Relaxed structures: Ga3AlN2Sb2

One point defect at a time was put into Ga3AlN2Sb2: N vacancy (site 2 of 4); Sb vacancy (next to 2 Al, 2 Ga and 4 Sb). The perfect cell has 32 atoms. Its lattice was held, and the atoms relaxed.

Ga3AlN2Sb2 (P1), relaxed in r2SCAN:
32
Lattice="0 6.5608 0 2.2206 0 -7.0427 -11.2068 -1.6402 -6.1565" pbc="T T T"
Ga -8.943 0 -12.699
Ga -8.943 3.281 -12.699
N -7.053 0 -12.027
N -7.053 3.281 -12.027
N -9.361 1.641 -11.727
N -9.361 4.921 -11.727
Ga -7.364 1.64 -10.97
Ga -7.364 4.921 -10.97
Sb -4.995 1.64 -9.453
Sb -4.995 4.92 -9.453
Ga -0.306 1.64 -8.374
Ga -0.306 4.92 -8.374
Sb -8.464 1.64 -8.26
Sb -8.464 4.92 -8.26
Ga -4.923 1.638 -6.563
Ga -4.923 4.919 -6.563
Ga -7.795 0 -6.219
Sb -1.736 1.643 -6.185
Ga -7.795 3.28 -6.219
Sb -1.736 4.924 -6.185
N -5.869 -0.002 -5.767
N -5.869 3.279 -5.767
Al 0.158 0.002 -4.808
Al 0.158 3.282 -4.808
Al -5.613 -0.001 -3.884
Al -5.613 3.28 -3.884
Sb -3.039 0 -3.412
Sb -3.039 3.28 -3.412
Ga 0.038 0 -2.289
Ga 0.038 3.281 -2.289
N -0.563 1.64 -1.316
N -0.563 4.921 -1.316

Ga3AlN2Sb2 (P1), relaxed in PBEsol:
32
Lattice="0 6.5111 0 2.199 0 -7.0379 -11.1355 -1.6278 -6.1641" pbc="T T T"
Ga -8.896 0 -12.698
Ga -8.896 3.256 -12.698
N -7.003 0 -12.042
N -7.003 3.256 -12.042
N -9.306 1.628 -11.713
N -9.306 4.883 -11.713
Ga -7.303 1.628 -10.972
Ga -7.303 4.883 -10.972
Sb -4.974 1.628 -9.429
Sb -4.974 4.884 -9.429
Ga -0.35 1.628 -8.359
Ga -0.35 4.883 -8.359
Sb -8.409 1.627 -8.298
Sb -8.409 4.883 -8.298
Ga -4.855 1.628 -6.557
Ga -4.855 4.883 -6.557
Ga -7.73 0 -6.243
Sb -1.793 1.628 -6.164
Ga -7.73 3.255 -6.243
Sb -1.793 4.883 -6.164
N -5.816 0 -5.786
N -5.816 3.255 -5.786
Al 0.138 0 -4.792
Al 0.138 3.256 -4.792
Al -5.57 0 -3.897
Al -5.57 3.256 -3.897
Sb -2.985 0 -3.448
Sb -2.985 3.256 -3.448
Ga 0.021 0 -2.274
Ga 0.021 3.255 -2.274
N -0.58 1.628 -1.305
N -0.58 4.883 -1.305

A neutral N vacancy (site 2 of 4) in Ga3AlN2Sb2 (P1), 32-atom cell, relaxed in r2SCAN:
31
Lattice="0 6.5608 0 2.2206 0 -7.0427 -11.2068 -1.6402 -6.1565" pbc="T T T"
Ga -8.857 3.28 -12.744
N -7.07 3.28 -11.917
N -9.323 -1.611 -11.802
N -9.326 1.611 -11.802
Ga -7.406 1.559 -10.914
Ga -7.412 4.997 -10.909
Sb -4.983 1.616 -9.412
Sb -4.997 4.943 -9.416
Sb -8.396 1.565 -8.154
Sb -8.398 5.003 -8.144
Ga 1.923 1.64 -6.635
Ga -5.073 1.621 -6.548
Ga -5.059 4.942 -6.549
Sb -1.628 1.638 -6.254
Sb -1.668 4.92 -6.284
Ga -7.849 3.281 -6.148
Ga -7.965 0.006 -5.85
N -5.906 0 -5.699
N -5.912 3.282 -5.72
Al 0.173 3.323 -4.851
Al 0.177 -0.044 -4.847
Al -5.569 -0.007 -3.835
Al -5.61 3.287 -3.845
Sb -2.99 -0.028 -3.494
Sb -3.014 3.305 -3.501
Ga 0.149 -0.014 -2.335
Ga 0.146 3.294 -2.336
Ga -2.533 1.642 -1.476
N -0.555 1.64 -1.445
Ga -2.435 4.919 -1.4
N -0.481 4.92 -1.357

A neutral N vacancy (site 2 of 4) in Ga3AlN2Sb2 (P1), 32-atom cell, relaxed in PBEsol:
31
Lattice="0 6.5111 0 2.199 0 -7.0379 -11.1355 -1.6278 -6.1641" pbc="T T T"
Ga -8.814 3.255 -12.734
N -7.025 3.256 -11.913
N -9.292 -1.601 -11.791
N -9.295 1.602 -11.791
Ga -7.361 1.519 -10.921
Ga -7.365 4.99 -10.917
Sb -4.964 1.603 -9.405
Sb -4.975 4.905 -9.41
Sb -8.327 1.56 -8.18
Sb -8.328 4.958 -8.166
Ga -4.974 1.61 -6.556
Ga 1.907 1.628 -6.623
Ga -4.971 4.901 -6.56
Sb -1.76 4.886 -6.281
Sb -1.712 1.624 -6.242
Ga -7.779 3.253 -6.147
Ga -7.896 0.008 -5.846
N -5.83 0 -5.734
N -5.84 3.256 -5.745
Al 0.138 -0.053 -4.825
Al 0.132 3.308 -4.834
Al -5.522 -0.006 -3.861
Al -5.553 3.26 -3.863
Sb -2.932 -0.026 -3.531
Sb -2.948 3.277 -3.538
Ga 0.143 -0.016 -2.312
Ga 0.138 3.271 -2.314
Ga -2.554 1.627 -1.462
N -0.57 1.628 -1.436
Ga -2.456 4.882 -1.388
N -0.497 4.883 -1.34

A neutral Sb vacancy (next to 2 Al, 2 Ga and 4 Sb) in Ga3AlN2Sb2 (P1), 32-atom cell, relaxed in r2SCAN:
31
Lattice="0 6.5608 0 2.2206 0 -7.0427 -11.2068 -1.6402 -6.1565" pbc="T T T"
Ga -8.997 0.026 -12.609
Ga -8.976 3.307 -12.639
N -7.068 0.037 -11.977
N -7.048 3.304 -11.975
N -9.399 1.671 -11.656
N -9.374 -1.623 -11.643
Ga -7.383 1.67 -10.911
Ga -7.356 4.951 -10.925
Sb -4.878 1.598 -9.447
Sb -4.895 5.017 -9.407
Ga -0.36 1.185 -8.258
Sb -8.521 1.685 -8.267
Sb -8.432 4.959 -8.233
Ga -4.957 1.728 -6.586
Ga -4.934 5.003 -6.51
Ga -7.832 0.091 -6.197
Ga -7.805 3.304 -6.196
Sb -1.749 1.76 -6.018
N -5.919 0.099 -5.811
N -5.874 3.348 -5.739
Al 0.119 -0.089 -4.756
Al 0.102 3.505 -4.764
Sb -2.804 5.628 -4.838
Al -5.334 0.016 -3.993
Al -5.592 3.346 -3.856
Sb -3.148 3.139 -2.986
Ga 0.077 0.036 -2.225
Ga -0.116 3.271 -2.231
Ga -2.483 5.276 -1.561
N -0.553 4.943 -1.265
N -0.606 1.619 -1.221

A neutral Sb vacancy (next to 2 Al, 2 Ga and 4 Sb) in Ga3AlN2Sb2 (P1), 32-atom cell, relaxed in PBEsol:
31
Lattice="0 6.5111 0 2.199 0 -7.0379 -11.1355 -1.6278 -6.1641" pbc="T T T"
Ga -8.949 0.029 -12.615
Ga -8.935 3.282 -12.649
N -7.019 0.041 -11.989
N -7.005 3.283 -11.994
N -9.324 -1.609 -11.639
N -9.352 1.661 -11.649
Ga -7.329 1.663 -10.912
Ga -7.301 4.914 -10.93
Sb -4.87 1.614 -9.422
Sb -4.879 5.001 -9.384
Sb -8.474 1.672 -8.296
Sb -8.372 4.932 -8.26
Ga -0.417 1.155 -8.233
Ga -4.881 1.728 -6.577
Ga -4.877 4.979 -6.51
Ga -7.751 0.104 -6.2
Ga -7.742 3.28 -6.218
Sb -1.822 1.761 -6
N -5.845 0.116 -5.794
N -5.824 3.336 -5.754
Sb -2.736 5.558 -4.821
Al 0.102 -0.061 -4.736
Al 0.074 3.474 -4.75
Al -5.253 0.052 -3.96
Al -5.553 3.349 -3.868
Sb -3.089 3.015 -3.084
Ga 0.053 0.022 -2.213
Ga -0.134 3.23 -2.224
Ga -2.527 5.186 -1.588
N -0.579 4.893 -1.265
N -0.636 1.595 -1.214
